Relaxed structures: SrCd2As2

In SrCd2As2, one Sr atom in 6 was replaced by Ca, Ba or La. All runs used one cell of 30 atoms, in which the atoms and the lattice relaxed.

Ca substituting for Sr in SrCd2As2 (P-3m1), 1 in 6, relaxed in r2SCAN (VASP):
{"group": "P-31m", "cell": {"a": 7.745, "c": 14.834}, "sites": [["As", "6k", 0, 0.3288, 0.8775], ["As", "6k", 0, 0.3342, 0.3738], ["Ca", "1a", 0, 0, 0], ["Cd", "6k", 0, 0.332, 0.6856], ["Cd", "6k", 0, 0.3355, 0.1822], ["Sr", "1b", 0, 0, 0.5], ["Sr", "2c", "1/3", "2/3", 0], ["Sr", "2d", "1/3", "2/3", 0.5]]}

Ca substituting for Sr in SrCd2As2 (P-3m1), 1 in 6, relaxed in PBEsol (VASP):
{"group": "P-31m", "cell": {"a": 7.679, "c": 14.607}, "sites": [["As", "6k", 0, 0.3286, 0.8788], ["As", "6k", 0, 0.3342, 0.3749], ["Ca", "1a", 0, 0, 0], ["Cd", "6k", 0, 0.3319, 0.6856], ["Cd", "6k", 0, 0.3357, 0.1821], ["Sr", "1b", 0, 0, 0.5], ["Sr", "2c", "1/3", "2/3", 0], ["Sr", "2d", "1/3", "2/3", 0.5]]}

Ba substituting for Sr in SrCd2As2 (P-3m1), 1 in 6, relaxed in r2SCAN (VASP):
{"group": "P-31m", "cell": {"a": 7.785, "c": 15.012}, "sites": [["As", "6k", 0, 0.3323, 0.3756], ["As", "6k", 0, 0.3378, 0.8713], ["Ba", "1a", 0, 0, 0], ["Cd", "6k", 0, 0.3315, 0.1863], ["Cd", "6k", 0, 0.3349, 0.6822], ["Sr", "1b", 0, 0, 0.5], ["Sr", "2c", "1/3", "2/3", 0], ["Sr", "2d", "1/3", "2/3", 0.5]]}

Ba substituting for Sr in SrCd2As2 (P-3m1), 1 in 6, relaxed in PBEsol (VASP):
{"group": "P-31m", "cell": {"a": 7.714, "c": 14.778}, "sites": [["As", "6k", 0, 0.3324, 0.3767], ["As", "6k", 0, 0.3374, 0.8726], ["Ba", "1a", 0, 0, 0], ["Cd", "6k", 0, 0.3316, 0.1861], ["Cd", "6k", 0, 0.3348, 0.6822], ["Sr", "1b", 0, 0, 0.5], ["Sr", "2c", "1/3", "2/3", 0], ["Sr", "2d", "1/3", "2/3", 0.5]]}

La substituting for Sr in SrCd2As2 (P-3m1), 1 in 6, relaxed in r2SCAN (VASP):
{"group": "P-31m", "cell": {"a": 7.824, "c": 14.698}, "sites": [["As", "6k", 0, 0.3276, 0.8768], ["As", "6k", 0, 0.3342, 0.3729], ["Cd", "6k", 0, 0.3314, 0.6828], ["Cd", "6k", 0, 0.335, 0.1819], ["La", "1a", 0, 0, 0], ["Sr", "1b", 0, 0, 0.5], ["Sr", "2c", "1/3", "2/3", 0], ["Sr", "2d", "1/3", "2/3", 0.5]]}

La substituting for Sr in SrCd2As2 (P-3m1), 1 in 6, relaxed in PBEsol (VASP):
{"group": "P-31m", "cell": {"a": 7.756, "c": 14.468}, "sites": [["As", "6k", 0, 0.3278, 0.122], ["As", "6k", 0, 0.334, 0.6261], ["Cd", "6k", 0, 0.3317, 0.3172], ["Cd", "6k", 0, 0.3347, 0.8185], ["La", "1a", 0, 0, 0], ["Sr", "1b", 0, 0, 0.5], ["Sr", "2c", "1/3", "2/3", 0], ["Sr", "2d", "1/3", "2/3", 0.5]]}
